Relaxed structures: InGaZnO4

In InGaZnO4, one Ga atom in 4 was replaced by Cd or Pb. All runs used one cell of 28 atoms, in which the atoms and the lattice relaxed.

Pb substituting for Ga in InGaZnO4 (R3m), 1 in 4, spin-polarized, relaxed in PBEsol (VASP):
{"group": "R3m", "cell": {"a": 6.754, "c": 26.117}, "sites": [["Ga", "9b", 0.1682, 0.3363, 0.0472], ["In", "3a", 0, 0, 0.4989], ["In", "9b", 0.1684, 0.3367, 0.8319], ["O", "3a", 0, 0, 0.205], ["O", "3a", 0, 0, 0.3789], ["O", "3a", 0, 0, 0.6262], ["O", "3a", 0, 0, 0.7947], ["O", "9b", 0.1676, 0.3351, 0.5378], ["O", "9b", 0.1685, 0.337, 0.9694], ["O", "9b", 0.1685, 0.337, 0.1233], ["O", "9b", 0.1833, 0.3667, 0.7119], ["Pb", "3a", 0, 0, 0.711], ["Zn", "3a", 0, 0, 0.2815], ["Zn", "9b", 0.1722, 0.3445, 0.613]]}
